Relaxed structures from a DFT study of Cr on Nb's site in LiNbO3 (R3c)

They can include metastable forms and reference structures, such as a clean host or a free molecule. Learned potentials proposed many of the starting structures, and made any amorphous part.

A periodic cell (CrLi38Nb37O114, charge -3, atomic moments summing to 3.6 μB), relaxed in r2SCAN:
190
Lattice="7.7065 10.3818 4.6279 12.8441 -1.4831 -4.6279 -5.1376 11.8649 -4.6279" pbc="T T T"
Li 7.711 10.383 -9.174
O 8.353 8.945 -7.619
O 6.147 10.541 -7.624
O 8.627 11.649 -7.627
Li 5.215 8.921 -6.913
Li 10.225 8.947 -6.913
Li 7.696 13.265 -6.918
Cr 7.716 10.38 -6.364
Nb 10.28 5.926 -6.255
Nb 2.57 10.38 -6.255
Nb 10.28 14.826 -6.252
O 12.163 3.02 -5.383
O 9.285 4.552 -5.388
O 6.806 5.748 -5.386
O 11.959 5.752 -5.383
O 4.443 7.456 -5.377
O 1.576 9.015 -5.381
O 11.868 9.01 -5.373
O -0.894 10.202 -5.378
O 1.877 11.928 -5.384
O 12.164 11.912 -5.386
O 4.156 13.475 -5.39
O 6.815 14.671 -5.38
O 11.965 14.655 -5.38
O 9.599 16.37 -5.382
O 11.859 17.918 -5.376
O 9.594 7.429 -5.345
O 6.675 9.056 -5.346
O 4.215 10.221 -5.347
O 9.374 10.152 -5.346
O 7.08 11.931 -5.343
O 9.315 13.484 -5.346
Li 7.694 7.456 -4.696
Li 10.247 11.828 -4.693
Li 5.183 11.854 -4.701
Li 10.284 2.963 -4.627
Li 2.593 7.431 -4.62
Li 12.817 7.426 -4.616
Li -0.002 11.859 -4.624
Li 7.721 16.283 -4.617
Li 12.847 16.317 -4.625
Nb 7.703 4.463 -3.951
Nb 12.892 4.455 -3.962
Nb -0.013 8.855 -3.961
Nb 5.271 8.906 -4.013
Nb 10.204 8.999 -4.016
Nb 7.652 13.224 -4.009
Nb 2.583 13.348 -3.954
Nb 10.258 17.832 -3.969
Nb 10.293 -0.025 -3.911
Nb -2.585 13.342 -3.912
Nb 12.841 13.335 -3.948
Nb 15.426 17.822 -3.91
O 8.591 -0.171 -3.061
O 5.833 1.541 -3.059
O 10.966 1.547 -3.065
O 8.699 3.093 -3.076
O 13.848 3.073 -3.064
O 6.035 4.271 -3.062
O 11.189 4.273 -3.08
O 8.404 5.979 -3.052
O 13.543 5.987 -3.063
O 0.99 7.519 -3.064
O 11.296 7.563 -3.069
O -1.69 8.713 -3.069
O 3.477 8.678 -3.071
O 0.68 10.415 -3.075
O 16.11 10.446 -3.057
O -1.567 11.969 -3.058
O 3.551 11.981 -3.053
O 13.836 11.979 -3.066
O 0.908 13.164 -3.063
O 5.997 13.176 -3.053
O 16.298 13.173 -3.065
O -1.869 14.891 -3.056
O 3.259 14.888 -3.068
O 8.348 14.889 -3.07
O 13.53 14.879 -3.074
O 0.989 16.426 -3.061
O 11.258 16.441 -3.068
O 16.408 16.422 -3.063
O 3.448 17.62 -3.065
O 8.602 17.612 -3.05
O 13.732 17.614 -3.067
O 10.967 19.354 -3.066
O 3.564 3.066 -3.049
O 3.269 5.96 -3.044
O 6.141 7.506 -3.048
O 8.593 8.711 -3.028
O 13.767 8.732 -3.032
O 5.822 10.439 -3.024
O 10.979 10.456 -3.04
O 8.706 11.982 -3.027
O 11.176 13.178 -3.048
O 6.097 16.43 -3.042
Li 10.297 5.962 -2.362
Li 2.593 10.35 -2.361
Li 10.239 14.824 -2.36
Li 7.718 1.493 -2.323
Li 0.028 5.924 -2.316
Li 5.151 5.928 -2.315
Li 15.405 5.95 -2.308
Li 7.711 10.377 -2.326
Li 12.847 10.385 -2.315
Li 0.01 14.819 -2.322
Li 5.134 14.82 -2.314
Li 15.407 14.831 -2.325
Li 7.703 19.253 -2.315
Nb 12.768 7.433 -1.673
Nb 2.619 7.47 -1.669
Nb 7.733 16.246 -1.675
Nb 0.004 2.964 -1.624
Nb 5.129 2.957 -1.625
Nb 10.294 2.983 -1.646
Nb 7.71 7.414 -1.626
Nb 17.989 7.414 -1.628
Nb 0.005 11.844 -1.647
Nb 5.141 11.865 -1.63
Nb 10.283 11.858 -1.628
Nb 15.43 11.866 -1.623
Nb 2.572 16.321 -1.623
Nb 12.816 16.312 -1.65
Nb 5.139 20.763 -1.624
O 9.583 4.509 -0.754
O 1.584 6.074 -0.76
O 14.723 13.402 -0.753
O 1.583 14.943 -0.756
O 7.043 17.838 -0.763
O 1.884 0.049 -0.728
O 4.153 1.595 -0.738
O 1.672 2.777 -0.722
O 6.817 2.79 -0.746
O 4.457 4.509 -0.746
O 6.723 6.041 -0.741
O 11.84 6.041 -0.739
O 4.263 7.239 -0.733
O 9.383 7.243 -0.742
O 14.487 7.215 -0.745
O 1.887 8.962 -0.74
O 7.021 8.951 -0.733
O 12.152 8.969 -0.732
O 17.309 8.953 -0.731
O 4.152 10.499 -0.743
O 9.286 10.498 -0.733
O 14.422 10.503 -0.743
O 19.565 10.494 -0.732
O 1.68 11.68 -0.74
O 6.817 11.695 -0.734
O 11.96 11.695 -0.73
O 17.096 11.693 -0.747
O 4.441 13.399 -0.737
O 9.592 13.395 -0.742
O 6.704 14.932 -0.732
O 11.855 14.933 -0.743
O 4.249 16.135 -0.746
O 9.383 16.118 -0.727
O 1.882 17.849 -0.747
O 4.142 19.402 -0.736
O 1.686 20.591 -0.731
Li 7.707 4.443 -0.006
Li 2.577 4.462 -0.019
Li 5.141 8.904 -0.004
Li 10.274 8.897 -0.002
Li 15.396 8.891 -0.021
Li 2.566 13.347 -0.004
Li 7.715 13.347 -0.003
Li 12.852 13.347 0.001
Li 5.152 17.783 -0.021
Nb 5.142 5.932 0.69
Nb 10.278 5.924 0.68
Nb 2.577 10.389 0.682
Nb 7.709 10.38 0.691
Nb 12.846 10.382 0.69
Nb 5.148 14.82 0.688
Nb 10.291 14.827 0.679
O 3.468 5.768 1.565
O 5.839 7.47 1.576
O 10.953 7.471 1.571
O 3.575 9.02 1.572
O 8.692 9.013 1.577
O 13.821 9.011 1.568
O 6.028 10.214 1.566
O 11.163 10.208 1.578
O 8.402 11.91 1.579
O 6.123 13.451 1.583
O 8.605 14.628 1.578
O 5.838 16.355 1.565
Li 7.713 7.404 2.327
Li 5.136 11.863 2.329
Li 10.286 11.863 2.333

A periodic cell (CrLi38Nb37O114, charge -2, atomic moments summing to 2.7 μB), relaxed in r2SCAN:
190
Lattice="7.7065 10.3818 4.6279 12.8441 -1.4831 -4.6279 -5.1376 11.8649 -4.6279" pbc="T T T"
Li 7.706 10.384 -9.163
O 8.348 8.95 -7.61
O 6.146 10.544 -7.61
O 8.626 11.655 -7.61
Li 5.209 8.92 -6.906
Li 10.221 8.95 -6.901
Li 7.692 13.276 -6.902
Cr 7.707 10.383 -6.354
Nb 10.276 5.931 -6.241
Nb 2.568 10.383 -6.241
Nb 10.278 14.832 -6.241
O 12.164 3.018 -5.375
O 9.281 4.557 -5.377
O 6.803 5.756 -5.38
O 11.956 5.753 -5.378
O 4.445 7.461 -5.373
O 1.572 9.018 -5.378
O 11.867 9.02 -5.374
O -0.899 10.206 -5.376
O 1.874 11.933 -5.377
O 12.166 11.914 -5.38
O 4.151 13.479 -5.38
O 6.807 14.67 -5.373
O 11.966 14.66 -5.377
O 9.593 16.378 -5.377
O 11.856 17.925 -5.375
O 9.595 7.437 -5.336
O 6.677 9.066 -5.334
O 4.211 10.222 -5.335
O 9.361 10.15 -5.333
O 7.081 11.933 -5.334
O 9.314 13.491 -5.336
Li 7.699 7.466 -4.679
Li 10.239 11.834 -4.68
Li 5.185 11.851 -4.682
Li 10.28 2.965 -4.621
Li 2.593 7.436 -4.614
Li 12.816 7.428 -4.614
Li -0.005 11.863 -4.621
Li 7.712 16.286 -4.614
Li 12.845 16.322 -4.621
Nb 12.888 4.458 -3.953
Nb -0.015 8.857 -3.953
Nb 5.27 8.909 -4.001
Nb 10.2 9.009 -4.001
Nb 7.649 13.229 -4
Nb 10.245 17.831 -3.953
Nb 10.29 -0.02 -3.894
Nb 7.703 4.462 -3.938
Nb -2.595 13.346 -3.894
Nb 2.581 13.345 -3.939
Nb 12.835 13.34 -3.939
Nb 15.424 17.821 -3.894
O 8.587 -0.172 -3.052
O 5.828 1.543 -3.052
O 10.959 1.553 -3.06
O 3.563 3.079 -3.053
O 8.695 3.095 -3.067
O 13.848 3.079 -3.06
O 6.03 4.274 -3.06
O 11.191 4.276 -3.07
O 13.539 5.996 -3.061
O 0.991 7.525 -3.062
O 11.3 7.575 -3.065
O -1.689 8.717 -3.06
O 3.477 8.675 -3.064
O 0.675 10.418 -3.07
O 16.104 10.446 -3.052
O -1.566 11.982 -3.06
O 13.836 11.985 -3.061
O 0.901 13.171 -3.067
O 16.301 13.176 -3.052
O -1.874 14.897 -3.052
O 3.254 14.889 -3.061
O 8.342 14.899 -3.064
O 13.524 14.882 -3.066
O 0.991 16.429 -3.052
O 16.407 16.423 -3.053
O 11.253 16.454 -3.071
O 3.452 17.624 -3.053
O 8.589 17.628 -3.061
O 13.727 17.614 -3.06
O 10.962 19.352 -3.06
O 3.264 5.961 -3.039
O 8.399 5.983 -3.045
O 6.144 7.51 -3.036
O 8.597 8.716 -3.018
O 13.757 8.747 -3.04
O 5.817 10.444 -3.018
O 10.976 10.466 -3.036
O 3.55 11.983 -3.044
O 8.706 11.988 -3.018
O 5.999 13.172 -3.037
O 11.17 13.183 -3.045
O 6.099 16.441 -3.04
Li 10.295 5.969 -2.357
Li 2.59 10.348 -2.357
Li 10.236 14.832 -2.356
Li 7.712 1.492 -2.316
Li 0.021 5.934 -2.307
Li 5.149 5.931 -2.307
Li 15.403 5.951 -2.306
Li 7.707 10.383 -2.322
Li 12.842 10.393 -2.307
Li 0.005 14.824 -2.316
Li 5.131 14.824 -2.308
Li 15.404 14.832 -2.316
Li 7.697 19.264 -2.307
Nb 12.771 7.429 -1.656
Nb 2.618 7.474 -1.657
Nb 7.732 16.244 -1.656
Nb -0.001 2.958 -1.609
Nb 5.135 2.959 -1.611
Nb 10.287 2.988 -1.632
Nb 7.705 7.413 -1.613
Nb 17.99 7.419 -1.609
Nb 0.014 11.845 -1.633
Nb 5.137 11.868 -1.613
Nb 10.28 11.865 -1.613
Nb 15.421 11.866 -1.61
Nb 2.565 16.321 -1.611
Nb 12.821 16.314 -1.632
Nb 5.131 20.77 -1.609
O 1.583 6.082 -0.756
O 14.493 7.231 -0.757
O 7.043 17.836 -0.756
O 1.878 0.057 -0.72
O 4.151 1.604 -0.74
O 1.675 2.781 -0.724
O 6.818 2.799 -0.746
O 4.459 4.511 -0.737
O 9.582 4.517 -0.746
O 6.722 6.043 -0.727
O 11.841 6.048 -0.738
O 4.261 7.241 -0.727
O 9.383 7.245 -0.736
O 1.886 8.971 -0.737
O 7.021 8.954 -0.724
O 12.151 8.971 -0.727
O 17.308 8.96 -0.724
O 4.15 10.5 -0.736
O 9.287 10.504 -0.724
O 14.416 10.506 -0.737
O 19.564 10.498 -0.72
O 1.689 11.692 -0.746
O 6.813 11.692 -0.724
O 11.957 11.701 -0.728
O 17.088 11.694 -0.74
O 4.441 13.405 -0.727
O 9.587 13.404 -0.736
O 14.72 13.405 -0.746
O 1.583 14.945 -0.745
O 6.708 14.938 -0.727
O 11.849 14.94 -0.746
O 4.246 16.133 -0.738
O 9.394 16.131 -0.738
O 1.882 17.851 -0.74
O 4.138 19.408 -0.724
O 1.678 20.594 -0.72
Li 7.707 4.446 0.005
Li 2.576 4.467 -0.012
Li 5.141 8.904 0.004
Li 10.271 8.9 0.004
Li 15.396 8.898 -0.012
Li 7.709 13.345 0.005
Li 2.566 13.351 0.006
Li 12.848 13.352 0.006
Li 5.148 17.784 -0.012
Nb 5.141 5.935 0.702
Nb 10.269 5.933 0.696
Nb 2.571 10.388 0.696
Nb 7.706 10.382 0.703
Nb 12.84 10.384 0.702
Nb 5.138 14.827 0.702
Nb 10.279 14.827 0.696
O 3.468 5.772 1.571
O 5.833 7.475 1.585
O 10.949 7.479 1.576
O 3.571 9.027 1.576
O 8.69 9.016 1.583
O 13.819 9.017 1.57
O 6.031 10.215 1.583
O 11.161 10.214 1.585
O 8.399 11.917 1.584
O 6.126 13.459 1.585
O 8.6 14.642 1.576
O 5.833 16.358 1.571
Li 7.707 7.409 2.337
Li 5.132 11.869 2.337
Li 10.282 11.871 2.337

A periodic cell (CrLi38Nb37O114, atomic moments summing to 0.9 μB), relaxed in r2SCAN:
190
Lattice="7.7065 10.3818 4.6279 12.8441 -1.4831 -4.6279 -5.1376 11.8649 -4.6279" pbc="T T T"
Li 7.703 10.385 -9.139
O 8.322 8.963 -7.581
O 6.202 10.555 -7.603
O 8.599 11.643 -7.593
Li 10.233 8.896 -6.966
Li 5.204 8.938 -6.928
Li 7.705 13.293 -6.914
Nb 10.275 5.93 -6.241
Nb 2.564 10.388 -6.237
Cr 7.726 10.4 -6.185
Nb 10.28 14.834 -6.234
O 12.162 3.028 -5.359
O 9.288 4.577 -5.357
O 6.824 5.764 -5.36
O 11.95 5.763 -5.355
O 4.492 7.494 -5.364
O 9.594 7.501 -5.379
O 1.574 9.017 -5.362
O 11.798 9.047 -5.367
O 6.743 9.173 -5.393
O -0.897 10.205 -5.359
O 9.195 10.246 -5.426
O 7.062 11.823 -5.373
O 1.876 11.921 -5.359
O 12.147 11.93 -5.362
O 4.141 13.459 -5.359
O 9.285 13.471 -5.359
O 6.807 14.619 -5.363
O 11.952 14.66 -5.358
O 9.594 16.377 -5.357
O 11.856 17.919 -5.355
O 4.233 10.216 -5.348
Li 7.712 7.466 -4.678
Li 10.276 2.963 -4.614
Li 2.586 7.421 -4.624
Li 12.843 7.426 -4.626
Li 5.158 11.847 -4.637
Li -0.014 11.871 -4.614
Li 10.27 11.904 -4.614
Li 7.707 16.294 -4.617
Li 12.854 16.317 -4.612
Nb 10.313 -0.029 -3.886
Nb 12.845 4.446 -3.916
Nb 7.703 4.453 -3.918
Nb 10.295 8.845 -3.909
Nb 0.002 8.899 -3.924
Nb 5.148 8.93 -3.932
Nb -2.622 13.345 -3.885
Nb 2.567 13.349 -3.92
Nb 7.696 13.322 -3.945
Nb 12.852 13.351 -3.918
Nb 10.289 17.793 -3.908
Nb 15.421 17.839 -3.885
O 6.15 7.552 -3.081
O -1.677 8.723 -3.052
O 8.588 8.733 -3.077
O 10.941 10.437 -3.089
O 8.706 11.967 -3.068
O 6.02 13.156 -3.06
O 8.61 -0.189 -3.038
O 5.816 1.539 -3.046
O 10.962 1.544 -3.042
O 3.561 3.088 -3.045
O 8.699 3.087 -3.044
O 13.828 3.085 -3.038
O 6.032 4.274 -3.047
O 11.169 4.27 -3.04
O 3.256 5.993 -3.049
O 8.398 5.992 -3.045
O 13.526 5.993 -3.037
O 0.998 7.539 -3.045
O 11.253 7.511 -3.025
O 3.477 8.729 -3.046
O 13.724 8.711 -3.049
O 0.676 10.438 -3.039
O 5.82 10.449 -3.021
O 16.093 10.438 -3.038
O -1.595 11.984 -3.038
O 3.553 11.988 -3.036
O 13.837 11.986 -3.045
O 0.883 13.168 -3.043
O 11.169 13.168 -3.049
O 16.307 13.169 -3.041
O -1.895 14.891 -3.04
O 3.249 14.887 -3.048
O 8.377 14.856 -3.044
O 13.534 14.889 -3.039
O 0.993 16.44 -3.049
O 6.131 16.432 -3.047
O 11.268 16.425 -3.037
O 16.407 16.443 -3.039
O 3.461 17.619 -3.043
O 8.605 17.609 -3.045
O 13.727 17.618 -3.048
O 10.975 19.331 -3.033
Li 7.705 1.478 -2.309
Li 0.004 5.934 -2.301
Li 5.144 5.943 -2.315
Li 10.271 5.911 -2.284
Li 15.419 5.932 -2.298
Li 2.565 10.382 -2.301
Li 7.709 10.385 -2.321
Li 12.838 10.38 -2.315
Li -0.006 14.838 -2.309
Li 5.136 14.828 -2.308
Li 10.271 14.823 -2.306
Li 15.419 14.835 -2.304
Li 7.705 19.275 -2.304
Nb -0.008 2.964 -1.604
Nb 5.127 2.957 -1.595
Nb 10.265 2.957 -1.612
Nb 2.573 7.419 -1.61
Nb 7.707 7.422 -1.621
Nb 12.871 7.409 -1.585
Nb 17.993 7.413 -1.6
Nb -0.01 11.881 -1.617
Nb 5.136 11.871 -1.603
Nb 10.271 11.861 -1.619
Nb 15.426 11.864 -1.591
Nb 2.563 16.327 -1.597
Nb 7.705 16.308 -1.609
Nb 12.853 16.318 -1.608
Nb 5.131 20.775 -1.6
O 1.872 0.059 -0.71
O 4.136 1.61 -0.72
O 1.661 2.781 -0.709
O 6.812 2.787 -0.732
O 4.455 4.513 -0.732
O 9.597 4.503 -0.729
O 1.58 6.059 -0.729
O 6.715 6.063 -0.742
O 11.862 6.05 -0.723
O 4.25 7.246 -0.734
O 9.383 7.237 -0.738
O 14.537 7.249 -0.717
O 1.886 8.958 -0.73
O 7.026 8.96 -0.736
O 12.156 8.951 -0.736
O 17.319 8.951 -0.706
O 4.137 10.511 -0.724
O 9.281 10.499 -0.736
O 14.419 10.501 -0.728
O 19.563 10.499 -0.716
O 1.655 11.682 -0.722
O 6.812 11.694 -0.724
O 11.949 11.676 -0.745
O 17.09 11.682 -0.718
O 4.45 13.413 -0.728
O 9.593 13.398 -0.737
O 14.732 13.411 -0.731
O 6.713 14.947 -0.728
O 1.571 14.95 -0.733
O 11.854 14.959 -0.728
O 4.245 16.138 -0.727
O 9.383 16.133 -0.733
O 7.022 17.848 -0.732
O 1.888 17.856 -0.727
O 4.14 19.421 -0.707
O 1.68 20.595 -0.71
Li 2.57 4.446 0.012
Li 7.706 4.451 0.007
Li 5.139 8.906 0.013
Li 10.272 8.897 0.014
Li 15.429 8.911 0.022
Li 2.564 13.348 0.014
Li 7.71 13.349 0.015
Li 12.844 13.347 0.007
Li 5.131 17.803 0.011
Nb 5.138 5.936 0.704
Nb 10.274 5.934 0.71
Nb 2.568 10.382 0.712
Nb 7.707 10.383 0.707
Nb 12.841 10.382 0.706
Nb 5.135 14.832 0.708
Nb 10.277 14.832 0.706
O 3.461 5.757 1.58
O 5.825 7.475 1.587
O 10.953 7.473 1.591
O 3.559 9.025 1.595
O 8.698 9.019 1.586
O 13.835 9.016 1.578
O 6.03 10.203 1.586
O 11.164 10.206 1.586
O 8.391 11.922 1.587
O 6.127 13.468 1.589
O 8.603 14.65 1.587
O 5.822 16.376 1.588
Li 7.71 7.414 2.339
Li 5.135 11.863 2.34
Li 10.274 11.869 2.339

A periodic cell (CrLi16Nb15O48, charge +1), relaxed in HSE06:
80
Lattice="-5.1376 -8.8986 0 -10.2753 0 0 -5.1376 -2.9662 -9.2559" pbc="T T T"
Li -12.837 -7.407 -9.254
Li -7.713 -7.412 -9.254
Li -10.273 -2.97 -9.253
Li -5.136 -2.964 -9.203
Nb -10.273 -5.929 -8.555
Nb -18.028 -10.397 -8.517
Nb -12.805 -10.413 -8.516
Nb -15.401 -5.883 -8.52
O -9.265 -7.23 -7.667
O -11.904 -6.167 -7.672
O -9.656 -4.409 -7.667
O -14.467 -10.619 -7.649
O -9.358 -10.644 -7.647
O -17.373 -8.863 -7.644
O -12.199 -8.874 -7.637
O -14.402 -7.221 -7.645
O -6.766 -6.135 -7.639
O -14.808 -4.378 -7.645
O -11.859 -2.796 -7.637
O -6.661 -2.785 -7.646
Li -15.412 -8.9 -6.97
Li -10.243 -8.903 -7.004
Li -12.854 -4.479 -7.003
Li -7.715 -4.424 -7.004
Nb -12.853 -7.432 -6.246
Nb -7.688 -7.411 -6.248
Cr -5.138 -2.966 -6.173
Nb -10.288 -2.949 -6.245
O -10.882 -10.532 -5.478
O -5.99 -4.158 -5.479
O -13.961 -3.107 -5.468
O -16.042 -10.34 -5.35
O -8.746 -8.706 -5.361
O -13.445 -5.873 -5.362
O -11.331 -4.255 -5.35
O -8.642 -3.215 -5.354
O -13.852 -8.723 -5.35
O -11.208 -7.681 -5.339
O -16.353 -7.633 -5.342
O -8.295 -5.858 -5.348
Li -10.277 -5.929 -4.702
Li -7.698 -10.311 -4.61
Li -15.358 -5.97 -4.611
Li -7.77 -1.508 -4.61
Nb -15.411 -8.896 -3.904
Nb -10.229 -8.808 -3.889
Nb -12.788 -4.528 -3.888
Nb -7.805 -4.455 -3.885
O -11.887 -9.138 -3.085
O -6.701 -5.731 -3.082
O -4.205 -4.67 -3.094
O -12.239 -2.937 -3.082
O -7.076 -2.927 -3.088
O -4.134 -1.307 -3.088
O -6.777 -9.115 -3.042
O -14.774 -7.375 -3.038
O -9.608 -7.351 -2.991
O -11.838 -5.8 -2.994
O -9.382 -4.647 -2.993
O -9.275 -1.314 -3.039
Li -5.136 -2.968 -2.378
Li -12.854 -7.459 -2.293
Li -7.662 -7.407 -2.294
Li -10.306 -2.935 -2.294
Nb -5.138 -5.922 -1.61
Nb -7.699 -1.487 -1.612
Nb -2.58 -1.484 -1.61
Nb -10.277 -5.932 -1.498
O -13.458 -8.857 -0.739
O -8.333 -8.864 -0.718
O -11.268 -7.262 -0.685
O -6.155 -7.226 -0.739
O -13.792 -6.15 -0.71
O -8.635 -6.123 -0.677
O -10.934 -4.412 -0.685
O -5.771 -4.405 -0.742
O -8.71 -2.78 -0.715
O -3.578 -2.796 -0.741
O -11.223 -1.714 -0.731
O -6.072 -1.699 -0.733

A periodic cell (CrLi16Nb15O48, net moment 1 μB), relaxed in HSE06:
80
Lattice="-5.1376 -8.8986 0 -10.2753 0 0 -5.1376 -2.9662 -9.2559" pbc="T T T"
Li -5.139 -2.965 -9.171
Nb -18.031 -10.383 -8.519
Nb -12.807 -10.408 -8.523
Nb -15.403 -5.896 -8.525
Nb -10.264 -5.933 -8.539
O -14.472 -10.617 -7.661
O -17.353 -8.858 -7.658
O -12.215 -8.859 -7.652
O -14.408 -7.241 -7.657
O -9.283 -7.248 -7.657
O -11.91 -6.156 -7.674
O -6.781 -6.161 -7.676
O -9.643 -4.419 -7.652
O -11.859 -2.793 -7.654
O -9.348 -10.609 -7.629
O -14.825 -4.416 -7.619
O -6.655 -2.765 -7.646
Li -15.412 -8.899 -6.972
Li -12.872 -4.461 -6.995
Li -10.283 -8.957 -6.926
Li -7.636 -4.424 -6.943
Nb -12.854 -7.42 -6.248
Nb -7.692 -7.414 -6.241
Nb -10.288 -2.945 -6.245
Cr -5.131 -2.943 -6.173
O -10.902 -10.424 -5.387
O -16.053 -10.332 -5.359
O -13.849 -8.721 -5.352
O -8.713 -8.715 -5.351
O -13.471 -5.864 -5.372
O -8.299 -5.87 -5.367
O -11.343 -4.25 -5.363
O -6.123 -4.138 -5.395
O -13.971 -3.119 -5.445
O -11.222 -7.653 -5.349
O -16.345 -7.622 -5.344
O -8.674 -3.179 -5.332
Li -5.132 -5.877 -4.699
Li -7.686 -1.507 -4.657
Li -7.695 -10.317 -4.614
Li -10.231 -5.937 -4.649
Nb -15.399 -8.891 -3.908
Nb -10.276 -8.903 -3.932
Nb -12.799 -4.522 -3.9
Nb -7.713 -4.43 -3.923
O -6.684 -5.744 -3.072
O -9.344 -4.686 -3.054
O -4.202 -4.665 -3.079
O -12.233 -2.939 -3.082
O -4.132 -1.322 -3.062
O -11.911 -9.133 -3.049
O -6.772 -9.116 -3.044
O -14.763 -7.382 -3.028
O -9.645 -7.399 -3.038
O -11.85 -5.8 -3.018
O -7.087 -2.927 -3.017
O -9.28 -1.313 -3.033
Li -5.132 -2.973 -2.355
Li -12.835 -7.449 -2.283
Li -7.696 -7.416 -2.339
Li -10.274 -2.982 -2.328
Nb -10.254 -5.949 -1.563
Nb -5.137 -5.927 -1.612
Nb -7.705 -1.478 -1.594
Nb -2.572 -1.485 -1.608
O -13.482 -8.854 -0.716
O -8.332 -8.87 -0.719
O -11.268 -7.252 -0.714
O -6.143 -7.233 -0.731
O -13.783 -6.144 -0.716
O -8.62 -6.145 -0.713
O -10.907 -4.424 -0.736
O -5.766 -4.407 -0.739
O -8.713 -2.786 -0.71
O -3.575 -2.797 -0.734
O -11.218 -1.712 -0.726
O -6.078 -1.69 -0.713
Li -10.282 -8.886 -0.004
Li -12.821 -4.45 -0.005
Li -7.702 -4.448 -0.007

A periodic cell (CrLi16Nb15O48, charge -1, net moment 2 μB), relaxed in HSE06:
80
Lattice="-5.1376 -8.8986 0 -10.2753 0 0 -5.1376 -2.9662 -9.2559" pbc="T T T"
Li -5.128 -2.957 -9.171
Nb -17.99 -10.375 -8.542
Nb -12.817 -10.405 -8.529
Nb -15.409 -5.899 -8.53
Nb -10.271 -5.928 -8.53
O -14.47 -10.609 -7.666
O -12.215 -8.856 -7.671
O -17.336 -8.85 -7.669
O -9.29 -7.252 -7.659
O -14.412 -7.234 -7.663
O -6.786 -6.16 -7.683
O -11.911 -6.134 -7.66
O -11.824 -2.789 -7.689
O -9.292 -10.612 -7.609
O -14.857 -4.4 -7.607
O -9.623 -4.424 -7.649
O -6.664 -2.755 -7.609
Li -15.409 -8.902 -6.981
Li -10.277 -8.97 -6.934
Li -12.905 -4.401 -6.944
Li -7.615 -4.428 -6.915
Nb -12.853 -7.419 -6.239
Nb -7.702 -7.418 -6.235
Nb -10.281 -2.958 -6.234
Cr -5.117 -2.92 -6.243
O -10.869 -10.398 -5.363
O -16.062 -10.334 -5.362
O -13.848 -8.736 -5.359
O -8.697 -8.73 -5.352
O -11.22 -7.652 -5.36
O -8.331 -5.9 -5.366
O -11.315 -4.259 -5.374
O -13.874 -3.222 -5.366
O -16.344 -7.618 -5.347
O -13.49 -5.91 -5.349
O -6.181 -4.215 -5.298
O -8.678 -3.164 -5.32
Li -5.146 -5.868 -4.69
Li -7.672 -1.513 -4.675
Li -2.61 -1.509 -4.702
Li -10.263 -5.917 -4.613
Nb -7.607 -4.439 -3.965
Nb -15.412 -8.894 -3.911
Nb -10.286 -8.937 -3.947
Nb -12.877 -4.433 -3.941
O -11.925 -9.134 -3.052
O -9.661 -7.418 -3.056
O -11.859 -5.736 -3.064
O -9.322 -4.709 -3.065
O -12.225 -2.914 -3.061
O -6.774 -9.105 -3.034
O -14.764 -7.391 -3.023
O -6.687 -5.781 -3.024
O -4.209 -4.673 -3.018
O -7.09 -2.928 -2.992
O -9.292 -1.313 -3.026
O -4.139 -1.324 -3.038
Li -10.251 -3.016 -2.366
Li -12.807 -7.397 -2.329
Li -7.731 -7.411 -2.337
Li -5.141 -2.971 -2.34
Nb -10.248 -5.902 -1.635
Nb -5.151 -5.936 -1.598
Nb -7.707 -1.473 -1.598
Nb -2.565 -1.486 -1.608
O -11.284 -7.219 -0.762
O -13.486 -8.855 -0.711
O -8.33 -8.872 -0.712
O -6.131 -7.258 -0.703
O -8.639 -6.161 -0.725
O -13.793 -6.143 -0.703
O -10.896 -4.398 -0.746
O -5.777 -4.415 -0.719
O -8.713 -2.77 -0.696
O -3.572 -2.794 -0.728
O -11.217 -1.69 -0.709
O -6.077 -1.686 -0.712
Li -10.285 -8.854 -0.032
Li -12.813 -4.454 -0.025
Li -7.723 -4.459 -0.024
